Relaxed structures: Co3Si

A uniaxial stress strained Co3Si along [0001]. Positive strain is tensile. The atoms and the rest of the lattice relaxed, so that the only stress is the imposed one.

Co3Si (P63/mmc), relaxed in rVV10 (VASP):
{"group": "P6_3/mmc", "cell": {"a": 4.968, "c": 3.967}, "sites": [["Co", "6h", 0.1666, 0.3332, 0.75], ["Si", "2c", "1/3", "2/3", 0.25]]}

Co3Si (P63/mmc), relaxed in MS-B86bl (VASP):
{"group": "P6_3/mmc", "cell": {"a": 4.893, "c": 3.914}, "sites": [["Co", "6h", 0.1662, 0.3323, 0.75], ["Si", "2c", "1/3", "2/3", 0.25]]}

Co3Si (P63/mmc), -2.4% uniaxial strain along [0001], relaxed in r2SCAN (our DFT code):
{"group": "P6_3/mmc", "cell": {"a": 4.922, "c": 3.815}, "sites": [["Co", "6h", 0.1667, 0.3335, 0.75], ["Si", "2c", "1/3", "2/3", 0.25]]}

Co3Si (P63/mmc), -2.4% uniaxial strain along [0001], relaxed in PBEsol (our DFT code):
{"group": "P6_3/mmc", "cell": {"a": 4.92, "c": 3.81}, "sites": [["Co", "6h", 0.1667, 0.3334, 0.75], ["Si", "2c", "1/3", "2/3", 0.25]]}

Co3Si (P63/mmc), -2.4% uniaxial strain along [0001], relaxed in rVV10 (VASP):
{"group": "P6_3/mmc", "cell": {"a": 4.999, "c": 3.872}, "sites": [["Co", "6h", 0.1669, 0.3338, 0.75], ["Si", "2c", "1/3", "2/3", 0.25]]}

Co3Si (P63/mmc), -2.4% uniaxial strain along [0001], relaxed in MS-B86bl (VASP):
{"group": "P6_3/mmc", "cell": {"a": 4.922, "c": 3.82}, "sites": [["Co", "6h", 0.1665, 0.3329, 0.75], ["Si", "2c", "1/3", "2/3", 0.25]]}

Co3Si (P63/mmc), -2.4% uniaxial strain along [0001], relaxed in HSE06 (our DFT code):
{"group": "P6_3/mmc", "cell": {"a": 4.893, "c": 3.802}, "sites": [["Co", "6h", 0.167, 0.3341, 0.75], ["Si", "2c", "1/3", "2/3", 0.25]]}

Co3Si (P63/mmc), -2.4% uniaxial strain along [0001], relaxed in HISS (our DFT code):
{"group": "P6_3/mmc", "cell": {"a": 4.856, "c": 3.78}, "sites": [["Co", "6h", 0.1672, 0.3344, 0.75], ["Si", "2c", "1/3", "2/3", 0.25]]}

Co3Si (P63/mmc), -1.2% uniaxial strain along [0001], relaxed in r2SCAN (our DFT code):
{"group": "P6_3/mmc", "cell": {"a": 4.906, "c": 3.862}, "sites": [["Co", "6h", 0.1666, 0.3332, 0.75], ["Si", "2c", "1/3", "2/3", 0.25]]}

Co3Si (P63/mmc), -1.2% uniaxial strain along [0001], relaxed in PBEsol (our DFT code):
{"group": "P6_3/mmc", "cell": {"a": 4.904, "c": 3.857}, "sites": [["Co", "6h", 0.1665, 0.3331, 0.75], ["Si", "2c", "1/3", "2/3", 0.25]]}

Co3Si (P63/mmc), -1.2% uniaxial strain along [0001], relaxed in rVV10 (VASP):
{"group": "P6_3/mmc", "cell": {"a": 4.983, "c": 3.919}, "sites": [["Co", "6h", 0.1667, 0.3335, 0.75], ["Si", "2c", "1/3", "2/3", 0.25]]}

Co3Si (P63/mmc), -1.2% uniaxial strain along [0001], relaxed in MS-B86bl (VASP):
{"group": "P6_3/mmc", "cell": {"a": 4.907, "c": 3.867}, "sites": [["Co", "6h", 0.1663, 0.3326, 0.75], ["Si", "2c", "1/3", "2/3", 0.25]]}

Co3Si (P63/mmc), -1.2% uniaxial strain along [0001], relaxed in HSE06 (our DFT code):
{"group": "P6_3/mmc", "cell": {"a": 4.878, "c": 3.849}, "sites": [["Co", "6h", 0.1668, 0.3337, 0.75], ["Si", "2c", "1/3", "2/3", 0.25]]}

Co3Si (P63/mmc), -1.2% uniaxial strain along [0001], relaxed in HISS (our DFT code):
{"group": "P6_3/mmc", "cell": {"a": 4.842, "c": 3.826}, "sites": [["Co", "6h", 0.167, 0.3339, 0.75], ["Si", "2c", "1/3", "2/3", 0.25]]}

Co3Si (P63/mmc), +1.2% uniaxial strain along [0001], relaxed in r2SCAN (our DFT code):
{"group": "P6_3/mmc", "cell": {"a": 4.879, "c": 3.956}, "sites": [["Co", "6h", 0.1663, 0.3326, 0.75], ["Si", "2c", "1/3", "2/3", 0.25]]}

Co3Si (P63/mmc), +1.2% uniaxial strain along [0001], relaxed in PBEsol (our DFT code):
{"group": "P6_3/mmc", "cell": {"a": 4.876, "c": 3.951}, "sites": [["Co", "6h", 0.1663, 0.3326, 0.75], ["Si", "2c", "1/3", "2/3", 0.25]]}

Co3Si (P63/mmc), +1.2% uniaxial strain along [0001], relaxed in rVV10 (VASP):
{"group": "P6_3/mmc", "cell": {"a": 4.955, "c": 4.014}, "sites": [["Co", "6h", 0.1665, 0.333, 0.75], ["Si", "2c", "1/3", "2/3", 0.25]]}

Co3Si (P63/mmc), +1.2% uniaxial strain along [0001], relaxed in MS-B86bl (VASP):
{"group": "P6_3/mmc", "cell": {"a": 4.881, "c": 3.96}, "sites": [["Co", "6h", 0.166, 0.332, 0.75], ["Si", "2c", "1/3", "2/3", 0.25]]}

Co3Si (P63/mmc), +1.2% uniaxial strain along [0001], relaxed in HSE06 (our DFT code):
{"group": "P6_3/mmc", "cell": {"a": 4.852, "c": 3.942}, "sites": [["Co", "6h", 0.1665, 0.3329, 0.75], ["Si", "2c", "1/3", "2/3", 0.25]]}

Co3Si (P63/mmc), +1.2% uniaxial strain along [0001], relaxed in HISS (our DFT code):
{"group": "P6_3/mmc", "cell": {"a": 4.817, "c": 3.919}, "sites": [["Co", "6h", 0.1666, 0.3332, 0.75], ["Si", "2c", "1/3", "2/3", 0.25]]}

Co3Si (P63/mmc), +2.4% uniaxial strain along [0001], relaxed in r2SCAN (our DFT code):
{"group": "P6_3/mmc", "cell": {"a": 4.867, "c": 4.003}, "sites": [["Co", "6h", 0.1662, 0.3324, 0.75], ["Si", "2c", "1/3", "2/3", 0.25]]}

Co3Si (P63/mmc), +2.4% uniaxial strain along [0001], relaxed in PBEsol (our DFT code):
{"group": "P6_3/mmc", "cell": {"a": 4.863, "c": 3.998}, "sites": [["Co", "6h", 0.1662, 0.3325, 0.75], ["Si", "2c", "1/3", "2/3", 0.25]]}

Co3Si (P63/mmc), +2.4% uniaxial strain along [0001], relaxed in rVV10 (VASP):
{"group": "P6_3/mmc", "cell": {"a": 4.942, "c": 4.062}, "sites": [["Co", "6h", 0.1664, 0.3328, 0.75], ["Si", "2c", "1/3", "2/3", 0.25]]}

Co3Si (P63/mmc), +2.4% uniaxial strain along [0001], relaxed in MS-B86bl (VASP):
{"group": "P6_3/mmc", "cell": {"a": 4.869, "c": 4.007}, "sites": [["Co", "6h", 0.1659, 0.3318, 0.75], ["Si", "2c", "1/3", "2/3", 0.25]]}

Co3Si (P63/mmc), +2.4% uniaxial strain along [0001], relaxed in HSE06 (our DFT code):
{"group": "P6_3/mmc", "cell": {"a": 4.841, "c": 3.989}, "sites": [["Co", "6h", 0.1663, 0.3327, 0.75], ["Si", "2c", "1/3", "2/3", 0.25]]}

Co3Si (P63/mmc), +2.4% uniaxial strain along [0001], relaxed in HISS (our DFT code):
{"group": "P6_3/mmc", "cell": {"a": 4.806, "c": 3.966}, "sites": [["Co", "6h", 0.1664, 0.3328, 0.75], ["Si", "2c", "1/3", "2/3", 0.25]]}

Co3Si (P63/mmc), +2.4% uniaxial strain along [0001], relaxed in LDA (CP2K):
{"group": "P6_3/mmc", "cell": {"a": 4.826, "c": 3.962}, "sites": [["Co", "6h", 0.1662, 0.3325, 0.75], ["Si", "2c", "1/3", "2/3", 0.25]]}

Co3Si (P63/mmc), +2.4% uniaxial strain along [0001], other dimensions held, relaxed in r2SCAN (our DFT code):
{"group": "P6_3/mmc", "cell": {"a": 4.892, "c": 4.003}, "sites": [["Co", "6h", 0.1662, 0.3325, 0.75], ["Si", "2c", "1/3", "2/3", 0.25]]}

Co3Si (P63/mmc), +2.4% uniaxial strain along [0001], other dimensions held, relaxed in PBEsol (our DFT code):
{"group": "P6_3/mmc", "cell": {"a": 4.889, "c": 3.998}, "sites": [["Co", "6h", 0.1662, 0.3325, 0.75], ["Si", "2c", "1/3", "2/3", 0.25]]}

Co3Si (P63/mmc), +2.4% uniaxial strain along [0001], other dimensions held, relaxed in rVV10 (VASP):
{"group": "P6_3/mmc", "cell": {"a": 4.968, "c": 4.062}, "sites": [["Co", "6h", 0.1664, 0.3328, 0.75], ["Si", "2c", "1/3", "2/3", 0.25]]}

Co3Si (P63/mmc), +2.4% uniaxial strain along [0001], other dimensions held, relaxed in MS-B86bl (VASP):
{"group": "P6_3/mmc", "cell": {"a": 4.893, "c": 4.007}, "sites": [["Co", "6h", 0.1659, 0.3318, 0.75], ["Si", "2c", "1/3", "2/3", 0.25]]}

Co3Si (P63/mmc), +2.4% uniaxial strain along [0001], other dimensions held, relaxed in HSE06 (our DFT code):
{"group": "P6_3/mmc", "cell": {"a": 4.865, "c": 3.989}, "sites": [["Co", "6h", 0.1664, 0.3327, 0.75], ["Si", "2c", "1/3", "2/3", 0.25]]}

Co3Si (P63/mmc), +2.4% uniaxial strain along [0001], other dimensions held, relaxed in HISS (our DFT code):
{"group": "P6_3/mmc", "cell": {"a": 4.829, "c": 3.966}, "sites": [["Co", "6h", 0.1665, 0.3329, 0.75], ["Si", "2c", "1/3", "2/3", 0.25]]}
